Relaxed structures: PdPtGeSi

Hydrostatic pressure was applied to PdPtGeSi. The atoms and the lattice relaxed at each pressure.

PdPtGeSi (Pm), relaxed in PBEsol:
{"group": "Pm", "cell": {"a": 5.687, "b": 3.575, "c": 6.049, "beta": 90.13}, "sites": [["Ge", "1a", 0.4337, 0, 0.0806], ["Ge", "1b", 0.5655, 0.5, 0.5827], ["Pd", "1a", 0.2447, 0, 0.6883], ["Pd", "1b", 0.2378, 0.5, 0.3109], ["Pt", "1a", 0.7656, 0, 0.8083], ["Pt", "1b", 0.7591, 0.5, 0.1946], ["Si", "1a", 0.9298, 0, 0.4183], ["Si", "1b", 0.0639, 0.5, 0.9163]]}

PdPtGeSi (Pm), at 2.5 GPa, relaxed in PBEsol:
{"group": "Pm", "cell": {"a": 5.658, "b": 3.556, "c": 6.023, "beta": 90.11}, "sites": [["Ge", "1a", 0.4323, 0, 0.0805], ["Ge", "1b", 0.5663, 0.5, 0.5824], ["Pd", "1a", 0.2459, 0, 0.6877], ["Pd", "1b", 0.2368, 0.5, 0.3115], ["Pt", "1a", 0.7662, 0, 0.8088], ["Pt", "1b", 0.7578, 0.5, 0.1939], ["Si", "1a", 0.9292, 0, 0.4185], ["Si", "1b", 0.0655, 0.5, 0.9166]]}

PdPtGeSi (Pm), at 5 GPa, relaxed in PBEsol:
{"group": "Pm", "cell": {"a": 5.632, "b": 3.538, "c": 6.0, "beta": 90.1}, "sites": [["Ge", "1a", 0.4311, 0, 0.0803], ["Ge", "1b", 0.567, 0.5, 0.5822], ["Pd", "1a", 0.247, 0, 0.6872], ["Pd", "1b", 0.2359, 0.5, 0.3121], ["Pt", "1a", 0.7667, 0, 0.8093], ["Pt", "1b", 0.7567, 0.5, 0.1933], ["Si", "1a", 0.9287, 0, 0.4187], ["Si", "1b", 0.0669, 0.5, 0.9169]]}

PdPtGeSi (Pm), at 10 GPa, relaxed in PBEsol:
{"group": "Pm", "cell": {"a": 5.584, "b": 3.507, "c": 5.959, "beta": 90.07}, "sites": [["Ge", "1a", 0.4288, 0, 0.08], ["Ge", "1b", 0.5682, 0.5, 0.5817], ["Pd", "1a", 0.2488, 0, 0.6863], ["Pd", "1b", 0.2345, 0.5, 0.3132], ["Pt", "1a", 0.7677, 0, 0.8102], ["Pt", "1b", 0.7548, 0.5, 0.1922], ["Si", "1a", 0.9277, 0, 0.4191], ["Si", "1b", 0.0694, 0.5, 0.9174]]}
